Crystal record: Sn2Pb6Se6TeS (Imm2)

This crystal was modelled from SnGe3Se3Te (Amm2; itself made from GeSe by substitution) by replacing 50% of the Te by S in an ordered pattern, then replacing Ge by Pb.

Method
r2SCAN: meta-GGA DFT (VASP), gave the structure
HSE06: hybrid DFT (VASP), at the r2SCAN geometry
PBEsol: plane-wave DFT (GPAW), relaxed for itself

Computing times, on virtual CPUs of a shared Intel Xeon server
Method | k-points | One run
r2SCAN (VASP) | 5×5×5 | not given
r2SCAN (GPAW) | 5×5×5 | 34 min on 8 CPUs
PBEsol (GPAW) | 5×5×5 | 4 min on 8 CPUs
MS2 (VASP) | 5×5×5 | not given
r2SCAN0 (VASP) | 2×2×2 | not given
HSE06 (VASP) | 3×3×3 | not given
One run is the wall time to compute the 16-atom cell from scratch, at fixed geometry with those k-points, plus any analysis of its bands, orbitals and charges, which differs between methods. Semilocal runs correct the energies, forces and stresses of r2SCAN0 (VASP) for a coarse k-mesh, and a single run's time leaves them out.

Spin-orbit coupling is left out of the properties listed below, though the crystal holds Pb and Te. The formation energy's elemental references include the S8 molecule.

Properties
Method | Band gap (eV) | Formation energy (eV/atom) | Volume per atom (Å³)
r2SCAN | 0.14 | −0.575 | 29.47
HSE06 | 0.28 | n/a | n/a
PBEsol | 0.00 | −0.474 | 28.13

The r2SCAN gap is so narrow that the bands may be crossed or inverted. r2SCAN0 typically makes a semiconductor's gap 0.7 eV too wide. The hybrid r2SCAN0 in the program VASP disagrees on the band gap, giving 0.99 eV.

Stability
At 0 K, the machine-learned potential PET-OMat-S finds it unstable, with imaginary vibration at the zone centre (down to 33i cm⁻¹).

Structure
The crystal is orthorhombic (Imm2). Its primitive cell in fractional coordinates:
a, b, c = 8.723, 8.72, 8.744 Å; α, β, γ = 119.91°, 60.08°, 90°
Pb 0.757 0.0034 0.5069
Pb 0.2361 0.0034 0.5069
Pb 0.757 0.5035 0.5069
Pb 0.2361 0.5035 0.5069
Pb 0.2385 0.5115 0.0229
Pb 0.7543 0.4957 0.9913
Se 0.5014 0.2433 0.9969
Se 0.0017 0.2433 0.9969
Se 0.5119 0.2381 0.4763
Se 0.0079 0.2421 0.4841
Se 0.5014 0.7537 0.9969
Se 0.0017 0.7537 0.9969
Sn 0.7371 0.0129 0.0257
Sn 0.244 0.006 0.012
S 0.0124 0.7376 0.4751
Te 0.5015 0.7485 0.4971